Relaxed structures: WIr3O8

One point defect at a time was put into WIr3O8: O vacancy (site 1 of 3); O vacancy (site 3 of 3); H interstitial. The perfect cell has 24 atoms. Its lattice was held, and the atoms relaxed.

A neutral O vacancy (site 1 of 3) in WIr3O8 (Cmmm), 24-atom cell, relaxed in PBE (VASP):
{"group": "Imm2", "cell": {"a": 6.549, "b": 12.661, "c": 6.481}, "sites": [["Ir", "2a", 0, 0, 0.9991], ["Ir", "2b", 0, 0.5, 0.028], ["Ir", "4d", 0, 0.1252, 0.4986], ["Ir", "4d", 0, 0.3841, 0.494], ["O", "2a", 0, 0, 0.3058], ["O", "2a", 0, 0, 0.6921], ["O", "2b", 0, 0.5, 0.6922], ["O", "4d", 0, 0.2502, 0.6941], ["O", "4d", 0, 0.2519, 0.3026], ["O", "8e", 0.1917, 0.3693, 0.0042], ["O", "8e", 0.193, 0.1293, 0.9966], ["W", "4d", 0, 0.2503, 0.9972]]}

A neutral O vacancy (site 3 of 3) in WIr3O8 (Cmmm), 24-atom cell, relaxed in PBE (VASP):
{"group": "Imm2", "cell": {"a": 6.549, "b": 12.661, "c": 6.481}, "sites": [["Ir", "4d", 0, 0.1277, 0.4994], ["Ir", "4d", 0, 0.2503, 0.9988], ["Ir", "4d", 0, 0.3834, 0.4928], ["O", "2a", 0, 0, 0.303], ["O", "2a", 0, 0, 0.6928], ["O", "2b", 0, 0.5, 0.7023], ["O", "4d", 0, 0.2503, 0.6921], ["O", "4d", 0, 0.2545, 0.3056], ["O", "8e", 0.1914, 0.1181, 0.9966], ["O", "8e", 0.1918, 0.3811, 0.0064], ["W", "2a", 0, 0, 0.9987], ["W", "2b", 0, 0.5, 0.0101]]}

A neutral H interstitial in WIr3O8 (Cmmm), 24-atom cell, relaxed in PBE (VASP):
25
Lattice="0 -6.4806 0 -6.549 0 0 3.2745 3.2403 -6.3304" pbc="T T T"
Ir -3.253 -3.147 -6.314
O -0.031 -2.003 -6.314
O -3.18 -1.202 -6.314
Ir 0.001 -0.028 -6.314
H 1.981 1.35 -6.314
O 2.98 1.285 -6.314
O 0.105 1.974 -6.314
O -2.004 -3.278 -4.67
Ir 0.016 -3.241 -4.745
O 2.032 -3.179 -4.665
O 1.259 -0.063 -4.658
Ir -3.268 -0.02 -4.713
O -1.239 0.037 -4.66
O 0.09 -4.521 -3.162
W -3.263 -3.248 -3.157
O -0.035 -1.973 -3.157
O -3.184 -1.281 -3.136
W 0.012 -0.008 -3.141
O -3.31 1.267 -3.141
O -2.016 -3.303 -1.641
Ir 0.007 -3.261 -1.586
O -4.514 -3.203 -1.639
O -5.278 -0.038 -1.628
Ir -3.259 -0.001 -1.553
O -1.243 0.061 -1.634
